Cubic LiCo2Sn from first principles

LiCo2Sn was built from LiPd2Sn (Fm-3m) by replacing Pd by Co.

Structure relaxed by PBEsol in our DFT code. Relaxed separately: the machine-learned potential MACE-MPA-0, r2SCAN (our DFT code) and BLYP (VASP).

Computing times, on virtual CPUs of a shared Intel Xeon (Granite Rapids) server
Method | k-points | One run
PBEsol (our DFT code) | 11×11×11 | 15 s on 1 CPU
BLYP (VASP) | 11×11×11 | not given
r2SCAN (our DFT code) | 11×11×11 | 14 s on 1 CPU
MACE-MPA-0 | n/a | under 1 s on 1 CPU
One run is the wall time to compute the 4-atom cell from scratch, at fixed geometry with those k-points, plus any analysis of its bands, orbitals and charges, which differs between methods.

The properties listed below are for a state with no moment on Co. The Fermi velocity is from interpolated bands, which at times puts it 10 to 20% too low. The density of states is a broadened average over interpolated bands, and can be 20% or more from the value at the Fermi level itself. A review of the runs doubts the density of states from PBEsol (our DFT code) and BLYP (VASP), as the average over energy may be far from the value at the Fermi level itself, and can even change the other way.

The crystal is cubic, Fm-3m (No. 225), with a = 5.853 Å. Its sites are Li 4b (0, 0, 1/2); Co 8c (1/4, 1/4, 1/4); Sn 4a (0, 0, 0).

Property | Method and value
Formation energy (eV/atom) | PBEsol gives −0.040, MACE-MPA-0 gives −0.043, r2SCAN gives 0.125, BLYP gives 0.009
Volume per atom (Å³) | PBEsol gives 12.53, MACE-MPA-0 gives 13.23, r2SCAN gives 12.68, BLYP gives 13.73
Bulk modulus (GPa) | PBEsol gives 143, MACE-MPA-0 gives 103, r2SCAN gives 141, BLYP gives 110
Density of states at E_F (states/eV per atom) | PBEsol gives 0.77, r2SCAN gives 0.47, BLYP gives 0.73
Shear modulus (GPa) | PBEsol gives 72, MACE-MPA-0 gives 52, r2SCAN gives 79, BLYP gives 56
Debye temperature from elasticity (K) | PBEsol gives 428, MACE-MPA-0 gives 366, r2SCAN gives 446, BLYP gives 384
Highest phonon at Γ (cm⁻¹) | PBEsol gives 438, MACE-MPA-0 gives 353, r2SCAN gives 432, BLYP gives 376
Mean Fermi velocity (10⁵ m/s) | PBEsol gives 3.1, r2SCAN gives 4.7, BLYP gives 3.3

It has no band gap in PBEsol, and the states at the Fermi level are mainly Co d.

At 0 K, PBEsol finds no imaginary vibration at the zone centre.